Relaxed structures: SnS2

Biaxial strain was applied to SnS2 in the (100) plane. Positive strain is tensile. The atoms and the rest of the lattice relaxed, so that the only stress is the imposed one.

SnS2 (I-42d), -1.5% biaxial strain in the (100) plane, relaxed in LDA (GPAW):
{"group": "I2_12_12_1", "cell": {"a": 5.277, "b": 5.446, "c": 10.277}, "sites": [["S", "4a", 0.2151, 0, 0.25], ["S", "4b", 0.25, 0.4717, 0], ["Sn", "4c", 0, 0.25, 0.6263]]}

SnS2 (I-42d), -3% biaxial strain in the (100) plane, relaxed in LDA (GPAW):
{"group": "I2_12_12_1", "cell": {"a": 5.197, "b": 5.532, "c": 10.121}, "sites": [["S", "4a", 0.21, 0, 0.25], ["S", "4b", 0.25, 0.4733, 0], ["Sn", "4c", 0, 0.25, 0.6277]]}

SnS2 (I-42d), -4.5% biaxial strain in the (100) plane, relaxed in LDA (GPAW):
{"group": "I2_12_12_1", "cell": {"a": 5.116, "b": 5.623, "c": 9.964}, "sites": [["S", "4a", 0.2049, 0, 0.25], ["S", "4b", 0.25, 0.4752, 0], ["Sn", "4c", 0, 0.25, 0.6294]]}

SnS2 (I-42d), -4.5% biaxial strain in the (100) plane, other dimensions held, relaxed in LDA (GPAW):
{"group": "I2_12_12_1", "cell": {"a": 5.116, "b": 5.357, "c": 9.964}, "sites": [["S", "4a", 0.1994, 0, 0.25], ["S", "4b", 0.25, 0.4591, 0], ["Sn", "4c", 0, 0.25, 0.6269]]}
